Tetragonal HfZrPd12In2 from first principles

HfZrPd12In2 was built from HfPd6In (P4/mmm) by replacing 50% of the Hf by Zr in an ordered pattern.

How was it computed?
We optimised the atoms and lattice with plane-wave r2SCAN in our DFT code, keeping the symmetry. For comparison we relaxed it with the hybrid HSE06 (our DFT code), PBEsol (our DFT code) and the machine-learned potential PET-OMat-S.

Computing times, on virtual CPUs of a shared AMD EPYC server
Method | k-points | One run
r2SCAN (our DFT code) | 5×5×5 | 78 s on 1 CPU
r2SCAN (VASP) | 5×5×5 | not given
PBEsol (our DFT code) | 5×5×5 | 39 s on 1 CPU
MS-PBEl (VASP) | 5×5×5 | not given
r2SCAN+SOC (our DFT code) | 5×5×5 | 95 s on 4 CPUs
HSE06 (our DFT code) | 5×5×5 | 73 s on 12 CPUs
HSE12 (our DFT code) | 5×5×5 | 90 s on 12 CPUs
PET-OMat-S | n/a | under 1 s on 1 CPU
One run is the wall time to compute the 16-atom cell from scratch, at fixed geometry with those k-points, plus any analysis of its bands, orbitals and charges, which differs between methods.

HSE06 tends to make a metal's bands too wide and its moments too large, so a GGA is often nearer to measurement. The density of states is a broadened average over interpolated bands, and can be 20% or more from the value at the Fermi level itself.

Where are the atoms?
The crystal is tetragonal, I4/mmm (No. 139), with a = 5.654 Å, c = 15.959 Å. Its sites are Pd 4c (0, 1/2, 0), 4d (0, 1/2, 1/4), 16m (0.251, 0.251, 0.1230); In 4e (0, 0, 0.2489); Zr 2a (0, 0, 0); Hf 2b (0, 0, 1/2).

What does the calculation predict?
Property | Method and value
Formation energy (eV/atom) | r2SCAN gives −0.720, HSE06 gives −0.873, PBEsol gives −0.703, PET-OMat-S gives −0.689
Volume per atom (Å³) | r2SCAN gives 15.94, HSE06 gives 15.95, PBEsol gives 15.60, PET-OMat-S gives 16.35
Bulk modulus (GPa) | PBEsol gives 184, PET-OMat-S gives 153
Density of states within 0.4 eV of E_F (states/eV per atom) | r2SCAN gives 0.36, HSE06 gives 0.20, PBEsol gives 0.46
Shear modulus (GPa) | PBEsol gives 74, PET-OMat-S gives 63
Debye temperature from elasticity (K) | PBEsol gives 334, PET-OMat-S gives 310

It has no band gap in r2SCAN, and the states at the Fermi level are mainly Pd d. It has none in HSE06 or HSE12 either.

What is known of its stability?
At 0 K, PBEsol finds no imaginary vibration at the zone centre.